Relaxed structures: HfTeHI

One point defect at a time was put into HfTeHI: I-on-Te antisite; I vacancy; Te-on-I antisite. The perfect cell has 28 atoms. Its lattice was held, and the atoms relaxed.

HfTeHI (R3m), relaxed in r2SCAN+D3(BJ):
{"group": "R3m", "cell": {"a": 3.743, "c": 22.395}, "sites": [["H", "3a", 0, 0, 0.3363], ["Hf", "3a", 0, 0, 0.9997], ["I", "3a", 0, 0, 0.759], ["Te", "3a", 0, 0, 0.5816]]}

HfTeHI (R3m), relaxed in r2SCAN+D3(BJ)-ATM:
{"group": "R3m", "cell": {"a": 3.748, "c": 22.57}, "sites": [["H", "3a", 0, 0, 0.3363], ["Hf", "3a", 0, 0, 0.9997], ["I", "3a", 0, 0, 0.7583], ["Te", "3a", 0, 0, 0.5822]]}

A neutral I-on-Te antisite in HfTeHI (R3m), 28-atom cell, relaxed in r2SCAN+D3(BJ):
{"group": "R3", "cell": {"a": 9.902, "c": 22.395}, "sites": [["H", "3a", 0, 0, 0.8067], ["H", "9b", 0.0476, 0.8126, 0.4739], ["H", "9b", 0.1408, 0.4282, 0.8063], ["Hf", "3a", 0, 0, 0.1431], ["Hf", "9b", 0.0464, 0.8094, 0.8103], ["Hf", "9b", 0.1385, 0.4232, 0.1423], ["I", "3a", 0, 0, 0.3842], ["I", "3a", 0, 0, 0.5636], ["I", "9b", 0.0469, 0.809, 0.0498], ["I", "9b", 0.1426, 0.4288, 0.383], ["Te", "9b", 0.0471, 0.8097, 0.2282], ["Te", "9b", 0.1422, 0.4289, 0.5618]]}

A neutral I-on-Te antisite in HfTeHI (R3m), 28-atom cell, relaxed in rVV10:
{"group": "R3", "cell": {"a": 10.028, "c": 22.44}, "sites": [["H", "3a", 0, 0, 0.2353], ["H", "9b", 0.0475, 0.8126, 0.9025], ["H", "9b", 0.1409, 0.4282, 0.2349], ["Hf", "3a", 0, 0, 0.5718], ["Hf", "9b", 0.0464, 0.8094, 0.2389], ["Hf", "9b", 0.1384, 0.4229, 0.5709], ["I", "3a", 0, 0, 0.8112], ["I", "3a", 0, 0, 0.9935], ["I", "9b", 0.0469, 0.8089, 0.4769], ["I", "9b", 0.1427, 0.4288, 0.8101], ["Te", "9b", 0.0471, 0.8096, 0.6582], ["Te", "9b", 0.1422, 0.4288, 0.9918]]}

A neutral I-on-Te antisite in HfTeHI (R3m), 28-atom cell, relaxed in r2SCAN+D3(BJ)-ATM:
{"group": "R3", "cell": {"a": 9.917, "c": 22.57}, "sites": [["H", "3a", 0, 0, 0.8067], ["H", "9b", 0.0477, 0.8126, 0.4739], ["H", "9b", 0.1407, 0.4282, 0.8063], ["Hf", "3a", 0, 0, 0.1432], ["Hf", "9b", 0.0463, 0.8094, 0.8103], ["Hf", "9b", 0.1384, 0.4231, 0.1423], ["I", "3a", 0, 0, 0.3848], ["I", "3a", 0, 0, 0.563], ["I", "9b", 0.0469, 0.809, 0.0505], ["I", "9b", 0.1426, 0.4288, 0.3836], ["Te", "9b", 0.0471, 0.8097, 0.2275], ["Te", "9b", 0.1421, 0.4289, 0.5612]]}

A neutral I vacancy in HfTeHI (R3m), 28-atom cell, spin-polarized, relaxed in r2SCAN+D3(BJ):
{"group": "R3", "cell": {"a": 9.902, "c": 22.395}, "sites": [["H", "3a", 0, 0, 0.0928], ["H", "9b", 0.0336, 0.8651, 0.7431], ["H", "9b", 0.1411, 0.4281, 0.094], ["Hf", "3a", 0, 0, 0.4301], ["Hf", "9b", 0.0594, 0.8209, 0.0971], ["Hf", "9b", 0.1474, 0.4336, 0.4325], ["I", "9b", 0.0505, 0.8071, 0.3389], ["I", "9b", 0.1439, 0.4191, 0.6719], ["Te", "3a", 0, 0, 0.8535], ["Te", "9b", 0.0438, 0.8064, 0.5145], ["Te", "9b", 0.1496, 0.4245, 0.8479]]}

A neutral I vacancy in HfTeHI (R3m), 28-atom cell, spin-polarized, relaxed in rVV10:
{"group": "R3", "cell": {"a": 10.028, "c": 22.44}, "sites": [["H", "3a", 0, 0, 0.3784], ["H", "9b", 0.0333, 0.8671, 0.0285], ["H", "9b", 0.1407, 0.4283, 0.3797], ["Hf", "3a", 0, 0, 0.7157], ["Hf", "9b", 0.0601, 0.8216, 0.3829], ["Hf", "9b", 0.1474, 0.4335, 0.7182], ["I", "9b", 0.0504, 0.8069, 0.6233], ["I", "9b", 0.1439, 0.4187, 0.9562], ["Te", "3a", 0, 0, 0.141], ["Te", "9b", 0.0437, 0.8063, 0.8015], ["Te", "9b", 0.1499, 0.4241, 0.1349]]}

A neutral I vacancy in HfTeHI (R3m), 28-atom cell, spin-polarized, relaxed in r2SCAN+D3(BJ)-ATM:
{"group": "R3", "cell": {"a": 9.917, "c": 22.57}, "sites": [["H", "3a", 0, 0, 0.0928], ["H", "9b", 0.0335, 0.8655, 0.7432], ["H", "9b", 0.1409, 0.4279, 0.094], ["Hf", "3a", 0, 0, 0.4301], ["Hf", "9b", 0.0596, 0.8211, 0.0971], ["Hf", "9b", 0.1472, 0.4334, 0.4326], ["I", "9b", 0.0504, 0.8071, 0.3396], ["I", "9b", 0.1439, 0.4191, 0.6725], ["Te", "3a", 0, 0, 0.853], ["Te", "9b", 0.0437, 0.8062, 0.5138], ["Te", "9b", 0.1498, 0.4246, 0.8472]]}

A neutral Te-on-I antisite in HfTeHI (R3m), 28-atom cell, relaxed in r2SCAN+D3(BJ):
{"group": "R3", "cell": {"a": 9.902, "c": 22.395}, "sites": [["H", "3a", 0, 0, 0.0929], ["H", "9b", 0.0478, 0.8075, 0.7599], ["H", "9b", 0.1438, 0.4292, 0.0927], ["Hf", "3a", 0, 0, 0.4282], ["Hf", "9b", 0.0481, 0.8095, 0.0954], ["Hf", "9b", 0.1467, 0.4329, 0.4274], ["I", "9b", 0.0477, 0.8093, 0.336], ["I", "9b", 0.1429, 0.4284, 0.6699], ["Te", "3a", 0, 0, 0.6724], ["Te", "3a", 0, 0, 0.848], ["Te", "9b", 0.0476, 0.8101, 0.5132], ["Te", "9b", 0.1429, 0.4283, 0.8465]]}

A neutral Te-on-I antisite in HfTeHI (R3m), 28-atom cell, relaxed in rVV10:
{"group": "R3", "cell": {"a": 10.028, "c": 22.44}, "sites": [["H", "3a", 0, 0, 0.3785], ["H", "9b", 0.0478, 0.8074, 0.0454], ["H", "9b", 0.1437, 0.4293, 0.3782], ["Hf", "3a", 0, 0, 0.7139], ["Hf", "9b", 0.048, 0.8093, 0.3811], ["Hf", "9b", 0.1469, 0.4332, 0.7131], ["I", "9b", 0.0477, 0.8093, 0.6203], ["I", "9b", 0.1429, 0.4284, 0.9541], ["Te", "3a", 0, 0, 0.1353], ["Te", "3a", 0, 0, 0.9564], ["Te", "9b", 0.0476, 0.8101, 0.8007], ["Te", "9b", 0.1428, 0.4283, 0.1339]]}

A neutral Te-on-I antisite in HfTeHI (R3m), 28-atom cell, relaxed in r2SCAN+D3(BJ)-ATM:
{"group": "R3", "cell": {"a": 9.917, "c": 22.57}, "sites": [["H", "3a", 0, 0, 0.093], ["H", "9b", 0.0478, 0.8075, 0.7599], ["H", "9b", 0.1439, 0.4292, 0.0927], ["Hf", "3a", 0, 0, 0.4282], ["Hf", "9b", 0.0481, 0.8095, 0.0954], ["Hf", "9b", 0.1466, 0.4329, 0.4275], ["I", "9b", 0.0477, 0.8093, 0.3367], ["I", "9b", 0.1428, 0.4284, 0.6705], ["Te", "3a", 0, 0, 0.6732], ["Te", "3a", 0, 0, 0.8473], ["Te", "9b", 0.0475, 0.81, 0.5125], ["Te", "9b", 0.143, 0.4284, 0.8457]]}
